Cd3HfSe2Br6 (P21/c)

This crystal was built from Hg3ZrSe2Br6 (P21/c) by replacing Zr by Hf, then replacing Hg by Cd.

We optimised the atoms and lattice with plane-wave PBEsol in VASP, keeping the symmetry. We then ran the hybrid HSE06 (VASP) and r2SCAN (VASP) on the result. For comparison we relaxed it with the machine-learned potential PET-OMat-S.

Computing times, on virtual CPUs of a shared Intel Xeon server
Method | k-points | One run
PBEsol (VASP) | 3×3×2 | 7.1 min on 2 CPUs
r2SCAN (VASP) | 3×3×2 | 7.6 min on 8 CPUs
MS1 (VASP) | 3×3×2 | 5.8 min on 4 CPUs
HSE06 (VASP) | 2×2×1 | 6.7 min on 16 CPUs
HSE12s (VASP) | 2×2×1 | 9.4 min on 16 CPUs
PET-OMat-S | n/a | under 1 s on 1 CPU
One run is the wall time to compute the 24-atom cell from scratch, at fixed geometry with those k-points, plus any analysis of its bands, orbitals and charges, which differs between methods.

An atom moved by 0.9 Å as the cell relaxed, so its bonds may not be those that it was built with. The formation energy's elemental references include the Br2 molecule.

Property | Method and value
Band gap (eV) | PBEsol gives 2.31, HSE06 gives 3.32, r2SCAN gives 2.71
Formation energy (eV/atom) | PBEsol gives −1.039, PET-OMat-S gives −1.075
Volume per atom (Å³) | PBEsol gives 30.25, PET-OMat-S gives 33.02
Bulk modulus (GPa) | PET-OMat-S gives 17
Harmonic-mean hole mass (m_e) | r2SCAN gives 1.42

In PBEsol the gap is direct; the valence edge is mainly Se p and Br p; the conduction edge is mainly Hf d.

At 0 K, PET-OMat-S finds a vibration that is very soft or unstable.

Monoclinic, P21/c (No. 14), with a = 6.838 Å, b = 7.833 Å, c = 13.555 Å, β = 90.0°
Se 4e (0.176, 0.994, 0.1668)
Br 4e (0.723, 0.269, 0.0780), 4e (0.288, 0.493, 0.1585), 4e (0.294, 0.242, 0.4206)
Hf 2d (1/2, 0, 1/2)
Cd 2a (0, 0, 0), 4e (0.001, 0.240, 0.2544)

Hf has 6 Br at 2.59 to 2.60 Å; Cd has 4 Br at 3.01 to 3.07 and 2 Se at 2.56 Å.